Relaxed structures: Cu2CdSnSe4

In Cu2CdSnSe4, one Cu atom in 8 was replaced by V, Ru or W. All runs used one cell of 32 atoms, in which the atoms and the lattice relaxed.

Cu2CdSnSe4 (I-42m), relaxed in PBE0:
{"group": "I-42m", "cell": {"a": 5.874, "c": 11.49}, "sites": [["Cd", "2a", 0, 0, 0], ["Cu", "4d", 0, 0.5, 0.25], ["Se", "8i", 0.2422, 0.2422, 0.6373], ["Sn", "2b", 0, 0, 0.5]]}

V substituting for Cu in Cu2CdSnSe4 (I-42m), 1 in 8, spin-polarized, relaxed in r2SCAN:
{"group": "I-4", "cell": {"a": 8.341, "c": 23.015}, "sites": [["Cd", "8g", 0.2443, 0.7485, 0.6269], ["Cu", "2b", 0, 0, 0.5], ["Cu", "2c", 0, 0.5, 0.25], ["Cu", "2d", 0, 0.5, 0.75], ["Cu", "4e", 0, 0, 0.2495], ["Cu", "4f", 0, 0.5, 0.5034], ["Se", "8g", 0.0008, 0.2575, 0.0555], ["Se", "8g", 0.0021, 0.7502, 0.3035], ["Se", "8g", 0.0036, 0.2483, 0.5546], ["Se", "8g", 0.0059, 0.7498, 0.8043], ["Sn", "8g", 0.2469, 0.2471, 0.6261], ["V", "2a", 0, 0, 0]]}

V substituting for Cu in Cu2CdSnSe4 (I-42m), 1 in 8, spin-polarized, relaxed in PBEsol (doubtful):
{"group": "I-4", "cell": {"a": 8.259, "c": 22.926}, "sites": [["Cd", "8g", 0.2423, 0.7468, 0.627], ["Cu", "2b", 0, 0, 0.5], ["Cu", "2c", 0, 0.5, 0.25], ["Cu", "2d", 0, 0.5, 0.75], ["Cu", "4e", 0, 0, 0.2499], ["Cu", "4f", 0, 0.5, 0.5036], ["Se", "8g", 0.0017, 0.2502, 0.3028], ["Se", "8g", 0.002, 0.2481, 0.5537], ["Se", "8g", 0.0041, 0.75, 0.8031], ["Se", "8g", 0.0043, 0.7462, 0.0533], ["Sn", "8g", 0.2468, 0.7515, 0.374], ["V", "2a", 0, 0, 0]]}

Ru substituting for Cu in Cu2CdSnSe4 (I-42m), 1 in 8, spin-polarized, relaxed in PBEsol (doubtful):
{"group": "I-4", "cell": {"a": 8.261, "c": 22.717}, "sites": [["Cd", "8g", 0.2428, 0.745, 0.6264], ["Cu", "2b", 0, 0, 0.5], ["Cu", "2c", 0, 0.5, 0.25], ["Cu", "2d", 0, 0.5, 0.75], ["Cu", "4e", 0, 0, 0.2497], ["Cu", "4f", 0, 0.5, 0.5027], ["Ru", "2a", 0, 0, 0], ["Se", "8g", 0.0022, 0.2504, 0.3031], ["Se", "8g", 0.0046, 0.2484, 0.5538], ["Se", "8g", 0.0072, 0.749, 0.0503], ["Se", "8g", 0.0076, 0.7502, 0.8038], ["Sn", "8g", 0.2442, 0.7457, 0.3755]]}

W substituting for Cu in Cu2CdSnSe4 (I-42m), 1 in 8, relaxed in r2SCAN:
{"group": "I-4", "cell": {"a": 8.29, "c": 23.495}, "sites": [["Cd", "8g", 0.2329, 0.744, 0.6281], ["Cu", "2b", 0, 0, 0.5], ["Cu", "2c", 0, 0.5, 0.25], ["Cu", "2d", 0, 0.5, 0.75], ["Cu", "4e", 0, 0, 0.2481], ["Cu", "4f", 0, 0.5, 0.5063], ["Se", "8g", 0.0061, 0.2484, 0.3025], ["Se", "8g", 0.0072, 0.7485, 0.804], ["Se", "8g", 0.0086, 0.2467, 0.5553], ["Se", "8g", 0.0109, 0.7505, 0.0525], ["Sn", "8g", 0.2415, 0.7461, 0.3724], ["W", "2a", 0, 0, 0]]}

W substituting for Cu in Cu2CdSnSe4 (I-42m), 1 in 8, relaxed in PBEsol:
{"group": "I-4", "cell": {"a": 8.226, "c": 23.31}, "sites": [["Cd", "8g", 0.231, 0.7434, 0.6282], ["Cu", "2b", 0, 0, 0.5], ["Cu", "2c", 0, 0.5, 0.25], ["Cu", "2d", 0, 0.5, 0.75], ["Cu", "4e", 0, 0, 0.2481], ["Cu", "4f", 0, 0.5, 0.5052], ["Se", "8g", 0.0061, 0.7485, 0.8032], ["Se", "8g", 0.007, 0.2472, 0.554], ["Se", "8g", 0.0086, 0.2484, 0.3015], ["Se", "8g", 0.0135, 0.7501, 0.0523], ["Sn", "8g", 0.2406, 0.7464, 0.3725], ["W", "2a", 0, 0, 0]]}
